Relaxed structures: GaAl2As3

Films of GaAl2As3 with (010) faces were cut to different thicknesses. Each has the bulk's composition, and bare surfaces. Indices refer to the conventional cell of the ordered crystal (Imm2). On the cubic axes of the simpler crystal in which Al and Ga aren't told apart, (010) is of the type {110}. The in-plane lattice was held at the bulk's, and all atoms relaxed.

The (010) surface of GaAl2As3 (Imm2), 6.0 Å film, relaxed in PBEsol (GPAW):
6
Lattice="4.0261 0 0 0 5.6799 0 0 0 17.0285" pbc="T T F"
As 2.013 1.445 6.261
Al 0 0.22 6.889
Ga 2.013 2.558 8.514
As 0 4.051 8.514
Al 0 0.22 10.139
As 2.013 1.445 10.767

The (010) surface of GaAl2As3 (Imm2), 12.1 Å film, relaxed in PBEsol (GPAW):
12
Lattice="4.0261 0 0 0 5.6799 0 0 0 23.0608" pbc="T T F"
As 2.013 1.5 6.247
Al 0 0.34 6.98
Ga 2.013 2.716 8.408
As 0 4.153 8.539
As 2.013 1.33 10.483
Al 0 5.58 10.565
Al 2.013 2.74 12.496
As 0 4.17 12.578
As 2.013 1.313 14.522
Ga 0 5.556 14.653
Al 2.013 3.18 16.081
As 0 4.34 16.814

The (010) surface of GaAl2As3 (Imm2), 18.1 Å film, relaxed in PBEsol (GPAW):
18
Lattice="4.0261 0 0 0 5.6799 0 0 0 29.0932" pbc="T T F"
As 2.013 1.536 6.252
Al 0 0.371 6.973
Ga 2.013 2.744 8.419
As 0 4.183 8.528
As 2.013 1.365 10.499
Al 0 5.616 10.545
Al 2.013 2.772 12.523
As 0 4.188 12.542
As 2.013 1.366 14.547
Ga 0 5.62 14.547
Al 2.013 2.772 16.571
As 0 4.188 16.551
Al 0 5.616 18.548
As 2.013 1.365 18.594
As 0 4.183 20.565
Ga 2.013 2.744 20.675
Al 0 0.371 22.12
As 2.013 1.536 22.841
